Computed properties of ZrVSi2 (R-3m)

ZrVSi2 was derived from ZrTaSi2 (R-3m; itself made from TaC by substitution) by replacing Ta by V.

How was it computed?
The geometry is from PBE (VASP, 500 eV cutoff) under symmetry constraints. Values from the machine-learned potential PET-MAD-S 1.6 follow a separate relaxation.

Computing times, on virtual CPUs of a shared server
Method | k-points | One run
PBE (VASP) | 11×11×11 | 72 s on 1 CPU
PET-MAD-S 1.6 | n/a | under 1 s on 1 CPU
One run is the wall time to compute the 4-atom cell from scratch, at fixed geometry with those k-points, plus any analysis of its bands, orbitals and charges, which differs between methods.

A machine-learned potential finds that this structure, once disturbed, distorts and gains at least 225 meV per atom. The plasma energy is the unscreened one, from the bands' slopes on the Fermi surface, which was sampled on a fine grid of its own, and not on the k-mesh. It is not the plasmon's energy, which is shifted by transitions between bands. Among metals that have been measured, Drude fits to optical data mostly come within 10% of such values for simple and noble metals. They are up to about 40% lower for transition metals and their compounds, and lower still for strongly correlated ones. The mean over directions is a root mean square. The product ρλ of resistivity and mean free path follows from the Fermi surface alone, which was sampled on a fine grid of its own, and not on the k-mesh. It assumes one mean free path λ for all electrons, and gives neither ρ nor λ by itself. The smaller it is, the less resistivity a thin film's or wire's surfaces add. As a guide to real films it is rough: among metals that have been measured, fits to resistivity against thickness match it for some, and are larger for most, at times tenfold. The mean over directions is a harmonic one.

Where are the atoms?
The crystal is trigonal (R-3m). Its primitive cell in POSCAR format:
ZrVSi2
1.0
1.9002 3.2912 0
-1.9002 3.2912 0
0 -2.1941 5.3654
Si Zr V
2 1 1
Direct
0.7357 0.7357 0.2071
0.2643 0.2643 0.7929
0.5 0.5 0.5
0 0 0

What does the calculation predict?
Property | Method and value
Formation energy (eV/atom) | PBE gives −0.355, PET-MAD-S 1.6 gives −0.388
Volume per atom (Å³) | PBE gives 16.78, PET-MAD-S 1.6 gives 16.77
Drude plasma energy (mean over directions), in eV | PBE gives 3.83
Resistivity times mean free path, ρλ (mean over directions), in 10⁻¹⁶ Ω m² | PBE gives 11.8

It has no band gap in PBE, and the states at the Fermi level are mainly V d. SCAN in the program VASP has no result, as it relaxes the crystal to another structure.

What is known of its stability?
At 0 K, PBE finds almost no stiffness against one strain.